Relaxed structures: SrBaHf2O6

A uniaxial stress strained SrBaHf2O6 along [110]. Positive strain is tensile. The atoms and the rest of the lattice relaxed, so that the only stress is the imposed one.

SrBaHf2O6 (P4/mmm), unstable to distortion according to a learned potential, relaxed in LDA (VASP):
{"group": "P4/mmm", "cell": {"a": 4.09, "c": 8.179}, "sites": [["Ba", "1a", 0, 0, 0], ["Hf", "2h", 0.5, 0.5, 0.2529], ["O", "1c", 0.5, 0.5, 0], ["O", "1d", 0.5, 0.5, 0.5], ["O", "4i", 0, 0.5, 0.256], ["Sr", "1b", 0, 0, 0.5]]}

SrBaHf2O6 (P4/mmm), -0.5% uniaxial strain along [110], relaxed in LDA (VASP):
{"group": "Cmmm", "cell": {"a": 5.755, "b": 5.796, "c": 8.184}, "sites": [["Ba", "2a", 0, 0, 0], ["Hf", "4l", 0, 0.5, 0.2529], ["O", "2b", 0, 0.5, 0], ["O", "2c", 0, 0.5, 0.5], ["O", "8m", 0.25, 0.25, 0.256], ["Sr", "2d", 0, 0, 0.5]]}

SrBaHf2O6 (P4/mmm), -1% uniaxial strain along [110], relaxed in LDA (VASP):
{"group": "Cmmm", "cell": {"a": 5.726, "b": 5.809, "c": 8.189}, "sites": [["Ba", "2a", 0, 0, 0], ["Hf", "4l", 0, 0.5, 0.2529], ["O", "2b", 0, 0.5, 0], ["O", "2c", 0, 0.5, 0.5], ["O", "8m", 0.25, 0.25, 0.256], ["Sr", "2d", 0, 0, 0.5]]}

SrBaHf2O6 (P4/mmm), -1.5% uniaxial strain along [110], relaxed in LDA (VASP):
{"group": "Cmmm", "cell": {"a": 5.697, "b": 5.821, "c": 8.195}, "sites": [["Ba", "2a", 0, 0, 0], ["Hf", "4l", 0, 0.5, 0.2529], ["O", "2b", 0, 0.5, 0], ["O", "2c", 0, 0.5, 0.5], ["O", "8m", 0.25, 0.25, 0.2561], ["Sr", "2d", 0, 0, 0.5]]}

SrBaHf2O6 (P4/mmm), -1.5% uniaxial strain along [110], other dimensions held, relaxed in LDA (VASP):
{"group": "Cmmm", "cell": {"a": 5.697, "b": 5.784, "c": 8.179}, "sites": [["Ba", "2a", 0, 0, 0], ["Hf", "4l", 0, 0.5, 0.2529], ["O", "2b", 0, 0.5, 0], ["O", "2c", 0, 0.5, 0.5], ["O", "8m", 0.25, 0.25, 0.2562], ["Sr", "2d", 0, 0, 0.5]]}
